Tl2LaLuS4 (C2/m)

This crystal was derived from Cs2LaLuS4 (C2/m; itself made from CsLaS2 by substitution) by replacing Cs by Tl.

VASP relaxed the cell in PBE, with PBE PAW potentials (S, La, Lu_3, Tl_d), a 450 eV cutoff, Gaussian smearing of 0.02 eV. That geometry also served for the hybrid HSE06@PBE (GPAW) and r2SCAN (VASP). A copy was also relaxed with the machine-learned potential MACE-MPA-0.

Computing times, on virtual CPUs of a shared server
Method | k-points | One run
PBE (VASP) | 6×3×6 | not given
r2SCAN (VASP) | 6×3×6 | not given
HSE06@PBE (GPAW) | 3×2×3 | 8 min on 2 CPUs
MACE-MPA-0 | n/a | under 1 s on 1 CPU
One run is the wall time to compute the 8-atom cell from scratch, at fixed geometry with those k-points, plus any analysis of its bands, orbitals and charges, which differs between methods.

The HSE06@PBE k-mesh misses a band edge, which was reached by a step of 0.42 eV along the PBE bands. Spin-orbit coupling is left out of the properties listed below, though the crystal holds Tl. The formation energy's elemental references include the S8 molecule.

The crystal is monoclinic (C2/m). Its primitive cell in POSCAR format:
Tl2LaLuS4
1.0
0 4.1057 0
-1.1172 0 7.0817
7.6275 -2.0529 -0.0586
S Tl La Lu
4 2 1 1
Direct
0.1007 0.8488 0.2013
0.8993 0.1512 0.7987
0.5965 0.3818 0.1931
0.4035 0.6182 0.8069
0.7409 0.7397 0.4819
0.2591 0.2603 0.5181
0.5 0 0
0 0.5 0

La has 6 S at 2.88 to 2.89 Å; Lu has 6 S at 2.71 to 2.74 Å; Tl has 6 S at 3.10 to 3.49 Å.

At 0 K, MACE-MPA-0 finds no imaginary vibration in a supercell of 16 atoms.

Band gap (eV): PBE gives 1.75, HSE06@PBE gives 2.42, r2SCAN gives 2.04
Formation energy (eV/atom): PBE gives −1.493, MACE-MPA-0 gives −1.498
Volume per atom (Å³): PBE gives 27.69, MACE-MPA-0 gives 27.84
Bulk modulus (GPa): MACE-MPA-0 gives 33
Harmonic-mean hole mass (m_e): PBE gives 0.41, r2SCAN gives 0.42

In PBE the gap is nearly direct; the valence edge is mainly S p.